Relaxed structures: W3Mo5

Biaxial strain was applied to W3Mo5 in the (001) plane. Positive strain is tensile. Indices refer to the conventional cell of the ordered crystal (C2). On the cubic axes of the simpler crystal in which Mo and W aren't told apart, (001) is of the type {211}. The atoms and the rest of the lattice relaxed, so that the only stress is the imposed one.

W3Mo5 (C2), relaxed in PBEsol (Quantum ESPRESSO):
{"group": "C2", "cell": {"a": 5.429, "b": 17.737, "c": 2.722, "beta": 109.53}, "sites": [["Mo", "2b", 0, 0.1246, 0.5], ["Mo", "2b", 0, 0.3754, 0.5], ["Mo", "2b", 0, 0.6246, 0.5], ["Mo", "4c", 0.2499, 0.5002, 0.9994], ["W", "2b", 0, 0.8755, 0.5], ["W", "4c", 0.2499, 0.2498, 0.9993]]}

W3Mo5 (C2), -2.4% biaxial strain in the (001) plane, relaxed in r2SCAN (VASP):
{"group": "C2", "cell": {"a": 5.34, "b": 17.439, "c": 2.797, "beta": 109.09}, "sites": [["Mo", "2b", 0, 0.1246, 0.5], ["Mo", "2b", 0, 0.3754, 0.5], ["Mo", "2b", 0, 0.6247, 0.5], ["Mo", "4c", 0.2499, 0.5002, 0.9995], ["W", "2b", 0, 0.8754, 0.5], ["W", "4c", 0.25, 0.2498, 0.9994]]}

W3Mo5 (C2), -2.4% biaxial strain in the (001) plane, relaxed in PBEsol (Quantum ESPRESSO):
{"group": "C2", "cell": {"a": 5.298, "b": 17.311, "c": 2.776, "beta": 109.05}, "sites": [["Mo", "2b", 0, 0.1244, 0.5], ["Mo", "2b", 0, 0.3755, 0.5], ["Mo", "2b", 0, 0.6245, 0.5], ["Mo", "4c", 0.2498, 0.5003, 0.9994], ["W", "2b", 0, 0.8756, 0.5], ["W", "4c", 0.2499, 0.2497, 0.9993]]}

W3Mo5 (C2), -1.2% biaxial strain in the (001) plane, relaxed in r2SCAN (VASP):
{"group": "C2", "cell": {"a": 5.406, "b": 17.654, "c": 2.769, "beta": 109.31}, "sites": [["Mo", "2b", 0, 0.1247, 0.5], ["Mo", "2b", 0, 0.3753, 0.5], ["Mo", "2b", 0, 0.6247, 0.5], ["Mo", "4c", 0.25, 0.5001, 0.9995], ["W", "2b", 0, 0.8753, 0.5], ["W", "4c", 0.25, 0.2498, 0.9994]]}

W3Mo5 (C2), -1.2% biaxial strain in the (001) plane, relaxed in PBEsol (Quantum ESPRESSO):
{"group": "C2", "cell": {"a": 5.364, "b": 17.524, "c": 2.748, "beta": 109.29}, "sites": [["Mo", "2b", 0, 0.1245, 0.5], ["Mo", "2b", 0, 0.3755, 0.5], ["Mo", "2b", 0, 0.6245, 0.5], ["Mo", "4c", 0.2499, 0.5003, 0.9994], ["W", "2b", 0, 0.8755, 0.5], ["W", "4c", 0.2499, 0.2497, 0.9993]]}

W3Mo5 (C2), +1.2% biaxial strain in the (001) plane, relaxed in r2SCAN (VASP):
{"group": "C2", "cell": {"a": 5.537, "b": 18.083, "c": 2.719, "beta": 109.79}, "sites": [["Mo", "2b", 0, 0.1248, 0.5], ["Mo", "2b", 0, 0.3752, 0.5], ["Mo", "2b", 0, 0.6249, 0.5], ["Mo", "4c", 0.2499, 0.0001, 0.0006], ["W", "2b", 0, 0.8752, 0.5], ["W", "4c", 0.2499, 0.7499, 0.0007]]}

W3Mo5 (C2), +1.2% biaxial strain in the (001) plane, relaxed in PBEsol (Quantum ESPRESSO):
{"group": "C2", "cell": {"a": 5.494, "b": 17.95, "c": 2.699, "beta": 109.8}, "sites": [["Mo", "2b", 0, 0.1246, 0.5], ["Mo", "2b", 0, 0.3754, 0.5], ["Mo", "2b", 0, 0.6246, 0.5], ["Mo", "4c", 0.25, 0.5002, 0.9993], ["W", "2b", 0, 0.8754, 0.5], ["W", "4c", 0.25, 0.2498, 0.9992]]}

W3Mo5 (C2), +2.4% biaxial strain in the (001) plane, relaxed in r2SCAN (VASP):
{"group": "C2", "cell": {"a": 5.603, "b": 18.297, "c": 2.698, "beta": 110.09}, "sites": [["Mo", "2b", 0, 0.1249, 0.5], ["Mo", "2b", 0, 0.3751, 0.5], ["Mo", "2b", 0, 0.625, 0.5], ["Mo", "4c", 0.2498, 0, 0.0007], ["W", "2b", 0, 0.8751, 0.5], ["W", "4c", 0.2499, 0.75, 0.0007]]}

W3Mo5 (C2), +2.4% biaxial strain in the (001) plane, relaxed in PBEsol (Quantum ESPRESSO):
{"group": "C2", "cell": {"a": 5.559, "b": 18.162, "c": 2.677, "beta": 110.12}, "sites": [["Mo", "2b", 0, 0.1247, 0.5], ["Mo", "2b", 0, 0.3753, 0.5], ["Mo", "2b", 0, 0.6247, 0.5], ["Mo", "4c", 0.25, 0.0001, 0.0008], ["W", "2b", 0, 0.8753, 0.5], ["W", "4c", 0.25, 0.7498, 0.0008]]}

W3Mo5 (C2), +2.4% biaxial strain in the (001) plane, other dimensions held, relaxed in r2SCAN (VASP):
{"group": "C2", "cell": {"a": 5.603, "b": 18.297, "c": 2.751, "beta": 109.97}, "sites": [["Mo", "2b", 0, 0.125, 0.5], ["Mo", "2b", 0, 0.375, 0.5], ["Mo", "2b", 0, 0.6251, 0.5], ["Mo", "4c", 0.2498, 0, 0.0005], ["W", "2b", 0, 0.875, 0.5], ["W", "4c", 0.2498, 0.75, 0.0005]]}

W3Mo5 (C2), +2.4% biaxial strain in the (001) plane, other dimensions held, relaxed in PBEsol (Quantum ESPRESSO):
{"group": "C2", "cell": {"a": 5.559, "b": 18.162, "c": 2.73, "beta": 109.96}, "sites": [["Mo", "2b", 0, 0.1247, 0.5], ["Mo", "2b", 0, 0.3752, 0.5], ["Mo", "2b", 0, 0.6248, 0.5], ["Mo", "4c", 0.2499, 0.0001, 0.0005], ["W", "2b", 0, 0.8753, 0.5], ["W", "4c", 0.2499, 0.7499, 0.0006]]}
